Monoclinic Y4AlGaSi4 from first principles

Y4AlGaSi4 was derived from Y2AlSi2 (Immm) by replacing 50% of the Al by Ga in an ordered pattern.

We optimised the atoms and lattice with plane-wave r2SCAN in our DFT code, keeping the symmetry. For comparison we relaxed it with the hybrid HSE06 (our DFT code) and PBEsol (our DFT code).

Computing times, on virtual CPUs of a shared AMD EPYC server
Method | k-points | One run
r2SCAN (our DFT code) | 6×6×5 | 63 s on 1 CPU
PBEsol (our DFT code) | 6×6×5 | 44 s on 1 CPU
r2SCAN+D3(BJ) (our DFT code) | 6×6×5 | 46 s on 1 CPU
r2SCAN-L (VASP) | 6×6×5 | not given
HSE06 (our DFT code) | 6×6×5 | 1.7 min on 4 CPUs
One run is the wall time to compute the 10-atom cell from scratch, at fixed geometry with those k-points, plus any analysis of its bands, orbitals and charges, which differs between methods.

HSE06 tends to make a metal's bands too wide and its moments too large, so a GGA is often nearer to measurement. The density of states is a broadened average over interpolated bands, and can be 20% or more from the value at the Fermi level itself.

The crystal is monoclinic (C2/m). Its primitive cell in JSON:
{"lattice_angstrom": [[2.0277, -2.9003, 4.3376], [-2.0277, 2.9003, 4.3376], [-4.061, -5.8045, 0.0]], "species": ["Ga", "Al", "Si", "Si", "Si", "Si", "Y", "Y", "Y", "Y"], "fractional": [[0.75, 0.25, 0.25], [0.25, 0.75, 0.75], [0.1477, 0.8523, 0.1452], [0.6458, 0.3542, 0.6477], [0.3523, 0.6477, 0.3548], [0.8542, 0.1458, 0.8523], [0.2858, 0.288, 0.0004], [0.788, 0.7858, 0.4996], [0.712, 0.7142, 0.0004], [0.2142, 0.212, 0.4996]]}

Property | r2SCAN | HSE06 | PBEsol
Formation energy (eV/atom) | −0.777 | −0.798 | −0.792
Volume per atom (Å³) | 20.43 | 20.33 | 19.85
Bulk modulus (GPa) | n/a | 89 | 92
Density of states within 0.4 eV of E_F (states/eV per atom) | 0.44 | 0.38 | 0.49
Shear modulus (GPa) | n/a | 58 | 60
Debye temperature from elasticity (K) | n/a | 430 | 433

It has no band gap in r2SCAN, and the states at the Fermi level are mainly Y d. It has none in HSE06 either.

At 0 K, r2SCAN finds no imaginary vibration at the zone centre.